Relaxed structures: SnPt2S2Te3Se

A uniaxial stress strained a sheet of SnPt2S2Te3Se along a shortest lattice vector. Positive strain is tensile. The atoms and the rest of the lattice relaxed, so that the only stress is the imposed one.

A sheet of SnPt2S2Te3Se, relaxed in PBEsol (GPAW):
9
Lattice="6.5536 0.0011 0 -3.2681 5.6911 0 0 0 16.0464" pbc="T T F"
Te 1.163 2.015 6.405
Se 4.176 0.044 6.639
S -2.048 3.654 6.794
Pt 3.284 1.961 8.012
Pt 0.018 3.802 8.013
Sn 3.251 5.581 7.966
S 2.08 3.642 9.2
Te 2.364 0.038 9.582
Te -1.146 2.031 9.598

A sheet of SnPt2S2Te3Se, relaxed in r2SCAN+rVV10 (VASP):
9
Lattice="6.566 0.0011 0 -3.2744 5.7012 0 0 0 16.0464" pbc="T T F"
Te 1.16 2.013 6.383
Se 4.198 0.044 6.628
S -2.058 3.67 6.78
Pt 3.29 1.962 8.014
Pt 0.019 3.809 8.014
Sn 3.256 5.589 7.962
S 2.09 3.657 9.211
Te 2.355 0.037 9.6
Te -1.143 2.028 9.616

A sheet of SnPt2S2Te3Se, -2.4% uniaxial strain along a shortest lattice vector, relaxed in r2SCAN (VASP):
9
Lattice="6.4381 0.0004 0 -3.2111 5.7636 0 0 0 16.0464" pbc="T T F"
Te 1.113 2.037 6.373
Se 4.097 0.044 6.622
S -2.039 3.709 6.769
Pt 3.225 1.985 8.015
Pt 0.017 3.849 8.014
Sn 3.195 5.649 7.96
S 2.069 3.696 9.221
Te 2.33 0.036 9.609
Te -1.098 2.052 9.626

A sheet of SnPt2S2Te3Se, -2.4% uniaxial strain along a shortest lattice vector, relaxed in PBEsol (GPAW):
9
Lattice="6.3964 0.0006 0 -3.1901 5.7272 0 0 0 16.0464" pbc="T T F"
Te 1.108 2.029 6.387
Se 4.056 0.044 6.626
S -2.022 3.676 6.774
Pt 3.204 1.975 8.014
Pt 0.017 3.825 8.013
Sn 3.174 5.617 7.961
S 2.052 3.668 9.219
Te 2.326 0.036 9.599
Te -1.092 2.041 9.616

A sheet of SnPt2S2Te3Se, -2.4% uniaxial strain along a shortest lattice vector, relaxed in r2SCAN+rVV10 (VASP):
9
Lattice="6.4081 0.0001 0 -3.1964 5.7371 0 0 0 16.0464" pbc="T T F"
Te 1.107 2.026 6.366
Se 4.079 0.043 6.615
S -2.032 3.693 6.762
Pt 3.21 1.976 8.015
Pt 0.017 3.831 8.014
Sn 3.18 5.624 7.958
S 2.061 3.681 9.229
Te 2.316 0.034 9.617
Te -1.091 2.04 9.633

A sheet of SnPt2S2Te3Se, -1.2% uniaxial strain along a shortest lattice vector, relaxed in r2SCAN (VASP):
9
Lattice="6.5173 0.0009 0 -3.2501 5.7455 0 0 0 16.0464" pbc="T T F"
Te 1.14 2.03 6.382
Se 4.156 0.045 6.628
S -2.052 3.698 6.778
Pt 3.265 1.978 8.014
Pt 0.018 3.838 8.014
Sn 3.233 5.631 7.962
S 2.083 3.684 9.212
Te 2.349 0.037 9.601
Te -1.124 2.046 9.618

A sheet of SnPt2S2Te3Se, -1.2% uniaxial strain along a shortest lattice vector, relaxed in PBEsol (GPAW):
9
Lattice="6.475 0.001 0 -3.2289 5.7089 0 0 0 16.0464" pbc="T T F"
Te 1.136 2.022 6.396
Se 4.117 0.044 6.633
S -2.035 3.665 6.784
Pt 3.244 1.968 8.013
Pt 0.018 3.813 8.013
Sn 3.213 5.599 7.963
S 2.066 3.655 9.21
Te 2.345 0.037 9.59
Te -1.119 2.036 9.607

A sheet of SnPt2S2Te3Se, -1.2% uniaxial strain along a shortest lattice vector, relaxed in r2SCAN+rVV10 (VASP):
9
Lattice="6.4869 0.0007 0 -3.2352 5.7187 0 0 0 16.0464" pbc="T T F"
Te 1.134 2.019 6.375
Se 4.139 0.043 6.622
S -2.045 3.681 6.771
Pt 3.25 1.969 8.015
Pt 0.018 3.82 8.014
Sn 3.218 5.606 7.96
S 2.075 3.669 9.22
Te 2.335 0.036 9.608
Te -1.117 2.034 9.625

A sheet of SnPt2S2Te3Se, +1.2% uniaxial strain along a shortest lattice vector, relaxed in r2SCAN (VASP):
9
Lattice="6.6756 0.002 0 -3.3282 5.7126 0 0 0 16.0464" pbc="T T F"
Te 1.192 2.017 6.399
Se 4.272 0.046 6.64
S -2.081 3.677 6.796
Pt 3.345 1.966 8.013
Pt 0.02 3.817 8.014
Sn 3.311 5.598 7.965
S 2.114 3.662 9.195
Te 2.391 0.04 9.586
Te -1.174 2.035 9.601

A sheet of SnPt2S2Te3Se, +1.2% uniaxial strain along a shortest lattice vector, relaxed in PBEsol (GPAW):
9
Lattice="6.6323 0.0014 0 -3.3071 5.675 0 0 0 16.0464" pbc="T T F"
Te 1.189 2.009 6.414
Se 4.234 0.045 6.645
S -2.062 3.644 6.803
Pt 3.324 1.955 8.012
Pt 0.019 3.791 8.013
Sn 3.289 5.565 7.968
S 2.094 3.631 9.19
Te 2.385 0.038 9.575
Te -1.172 2.027 9.589

A sheet of SnPt2S2Te3Se, +1.2% uniaxial strain along a shortest lattice vector, relaxed in r2SCAN+rVV10 (VASP):
9
Lattice="6.6444 0.0017 0 -3.3129 5.6847 0 0 0 16.0464" pbc="T T F"
Te 1.186 2.006 6.392
Se 4.255 0.045 6.634
S -2.072 3.66 6.789
Pt 3.33 1.956 8.013
Pt 0.019 3.798 8.014
Sn 3.295 5.572 7.964
S 2.105 3.646 9.202
Te 2.376 0.039 9.593
Te -1.168 2.022 9.608

A sheet of SnPt2S2Te3Se, +2.4% uniaxial strain along a shortest lattice vector, relaxed in r2SCAN (VASP):
9
Lattice="6.7548 0.0024 0 -3.3674 5.6975 0 0 0 16.0464" pbc="T T F"
Te 1.217 2.012 6.407
Se 4.328 0.047 6.646
S -2.096 3.668 6.805
Pt 3.385 1.96 8.013
Pt 0.02 3.807 8.014
Sn 3.349 5.583 7.967
S 2.13 3.652 9.186
Te 2.414 0.041 9.579
Te -1.199 2.03 9.592

A sheet of SnPt2S2Te3Se, +2.4% uniaxial strain along a shortest lattice vector, relaxed in PBEsol (GPAW):
9
Lattice="6.7109 0.0016 0 -3.3462 5.6591 0 0 0 16.0464" pbc="T T F"
Te 1.215 2.003 6.423
Se 4.292 0.045 6.651
S -2.077 3.635 6.813
Pt 3.364 1.949 8.011
Pt 0.02 3.781 8.012
Sn 3.328 5.549 7.97
S 2.109 3.619 9.181
Te 2.406 0.039 9.567
Te 5.513 2.024 9.58

A sheet of SnPt2S2Te3Se, +2.4% uniaxial strain along a shortest lattice vector, relaxed in r2SCAN+rVV10 (VASP):
9
Lattice="6.7232 0.0021 0 -3.3519 5.669 0 0 0 16.0464" pbc="T T F"
Te 1.211 2 6.4
Se 4.312 0.046 6.639
S -2.087 3.651 6.798
Pt 3.37 1.95 8.013
Pt 0.02 3.788 8.014
Sn 3.334 5.557 7.965
S 2.121 3.636 9.194
Te 2.398 0.04 9.586
Te -1.193 2.017 9.599

A sheet of SnPt2S2Te3Se, +2.4% uniaxial strain along a shortest lattice vector, other dimensions held, relaxed in r2SCAN (VASP):
9
Lattice="6.7548 0.0015 0 -3.3681 5.7283 0 0 0 16.0464" pbc="T T F"
Te 1.213 2.023 6.413
Se 4.324 0.047 6.651
S -2.099 3.687 6.808
Pt 3.385 1.97 8.012
Pt 0.02 3.828 8.014
Sn 3.348 5.611 7.968
S 2.132 3.669 9.183
Te 2.419 0.041 9.574
Te -1.196 2.043 9.587

A sheet of SnPt2S2Te3Se, +2.4% uniaxial strain along a shortest lattice vector, other dimensions held, relaxed in PBEsol (GPAW):
9
Lattice="6.7109 0.0011 0 -3.3466 5.6911 0 0 0 16.0464" pbc="T T F"
Te 1.21 2.015 6.429
Se 4.287 0.046 6.657
S -2.08 3.655 6.817
Pt 3.364 1.96 8.011
Pt 0.019 3.802 8.012
Sn 3.327 5.578 7.971
S 2.112 3.638 9.177
Te 2.411 0.04 9.561
Te -1.194 2.035 9.575

A sheet of SnPt2S2Te3Se, +2.4% uniaxial strain along a shortest lattice vector, other dimensions held, relaxed in r2SCAN+rVV10 (VASP):
9
Lattice="6.7232 0.0012 0 -3.3527 5.7011 0 0 0 16.0464" pbc="T T F"
Te 1.207 2.012 6.406
Se 4.307 0.046 6.645
S -2.09 3.671 6.802
Pt 3.369 1.961 8.013
Pt 0.02 3.809 8.014
Sn 3.332 5.585 7.966
S 2.123 3.654 9.19
Te 2.403 0.04 9.58
Te -1.189 2.03 9.594
